Relaxed structures: AlB2N2P

In AlB2N2P, every B atom was replaced by Ga or In. Each began in the structure of AlB2N2P, and the atoms and the lattice relaxed within its symmetry.

AlB2N2P (P3m1), unstable to distortion according to a learned potential, relaxed in r2SCAN-L (VASP) (doubtful: the result may have an error that comes from the set-up or the analysis):
{"group": "P3m1", "cell": {"a": 2.99, "c": 7.318}, "sites": [["Al", "1a", 0, 0, 0.6606], ["B", "1b", "1/3", "2/3", 0.9872], ["B", "1c", "2/3", "1/3", 0.3562], ["N", "1a", 0, 0, 0.9194], ["N", "1c", "2/3", "1/3", 0.5735], ["P", "1b", "1/3", "2/3", 0.2531]]}

AlB2N2P (P3m1), unstable to distortion according to a learned potential, relaxed in TPSS (VASP) (doubtful: the result may have an error that comes from the set-up or the analysis):
{"group": "P3m1", "cell": {"a": 2.997, "c": 7.342}, "sites": [["Al", "1a", 0, 0, 0.6606], ["B", "1b", "1/3", "2/3", 0.9872], ["B", "1c", "2/3", "1/3", 0.3561], ["N", "1a", 0, 0, 0.9201], ["N", "1c", "2/3", "1/3", 0.5729], ["P", "1b", "1/3", "2/3", 0.2531]]}

AlGa2N2P (P3m1), relaxed in r2SCAN (VASP) (doubtful: the result may have an error that comes from the set-up or the analysis):
{"group": "P3m1", "cell": {"a": 3.363, "c": 8.383}, "sites": [["Al", "1a", 0, 0, 0.6682], ["Ga", "1b", "1/3", "2/3", 0.9662], ["Ga", "1c", "2/3", "1/3", 0.3716], ["N", "1a", 0, 0, 0.8931], ["N", "1c", "2/3", "1/3", 0.606], ["P", "1b", "1/3", "2/3", 0.245]]}

AlGa2N2P (P3m1), relaxed in PBEsol (VASP) (doubtful: the result may have an error that comes from the set-up or the analysis):
{"group": "P3m1", "cell": {"a": 3.353, "c": 8.399}, "sites": [["Al", "1a", 0, 0, 0.6682], ["Ga", "1b", "1/3", "2/3", 0.9649], ["Ga", "1c", "2/3", "1/3", 0.3732], ["N", "1a", 0, 0, 0.8936], ["N", "1c", "2/3", "1/3", 0.6062], ["P", "1b", "1/3", "2/3", 0.2439]]}

AlGa2N2P (P3m1), relaxed in r2SCAN-L (VASP) (doubtful: the result may have an error that comes from the set-up or the analysis):
{"group": "P3m1", "cell": {"a": 3.365, "c": 8.4}, "sites": [["Al", "1a", 0, 0, 0.6684], ["Ga", "1b", "1/3", "2/3", 0.9659], ["Ga", "1c", "2/3", "1/3", 0.3721], ["N", "1a", 0, 0, 0.8926], ["N", "1c", "2/3", "1/3", 0.6066], ["P", "1b", "1/3", "2/3", 0.2445]]}

AlIn2N2P (P3m1), relaxed in r2SCAN-L (VASP) (doubtful: the result may have an error that comes from the set-up or the analysis):
{"group": "P3m1", "cell": {"a": 3.562, "c": 9.105}, "sites": [["Al", "1a", 0, 0, 0.6739], ["In", "1b", "1/3", "2/3", 0.9593], ["In", "1c", "2/3", "1/3", 0.3805], ["N", "1a", 0, 0, 0.8782], ["N", "1c", "2/3", "1/3", 0.6206], ["P", "1b", "1/3", "2/3", 0.2375]]}

AlIn2N2P (P3m1), relaxed in TPSS (VASP) (doubtful: the result may have an error that comes from the set-up or the analysis):
{"group": "P3m1", "cell": {"a": 3.565, "c": 9.179}, "sites": [["Al", "1a", 0, 0, 0.6739], ["In", "1b", "1/3", "2/3", 0.9583], ["In", "1c", "2/3", "1/3", 0.3822], ["N", "1a", 0, 0, 0.8775], ["N", "1c", "2/3", "1/3", 0.6215], ["P", "1b", "1/3", "2/3", 0.2366]]}
